Relaxed structures: Ce3HfO8

Hydrostatic pressure was applied to Ce3HfO8. The atoms and the lattice relaxed at each pressure.

Ce3HfO8 (P4/mmm), at 1.5 GPa, relaxed in PBE (VASP):
{"group": "P4/mmm", "cell": {"a": 3.776, "c": 10.754}, "sites": [["Ce", "1a", 0, 0, 0], ["Ce", "2h", 0.5, 0.5, 0.2563], ["Hf", "1b", 0, 0, 0.5], ["O", "4i", 0, 0.5, 0.1283], ["O", "4i", 0, 0.5, 0.3855]]}

Ce3HfO8 (P4/mmm), at 3 GPa, relaxed in PBE (VASP):
{"group": "P4/mmm", "cell": {"a": 3.766, "c": 10.728}, "sites": [["Ce", "1a", 0, 0, 0], ["Ce", "2h", 0.5, 0.5, 0.2564], ["Hf", "1b", 0, 0, 0.5], ["O", "4i", 0, 0.5, 0.1283], ["O", "4i", 0, 0.5, 0.3855]]}

Ce3HfO8 (P4/mmm), at 4.5 GPa, relaxed in PBE (VASP):
{"group": "P4/mmm", "cell": {"a": 3.757, "c": 10.702}, "sites": [["Ce", "1a", 0, 0, 0], ["Ce", "2h", 0.5, 0.5, 0.2564], ["Hf", "1b", 0, 0, 0.5], ["O", "4i", 0, 0.5, 0.1283], ["O", "4i", 0, 0.5, 0.3855]]}
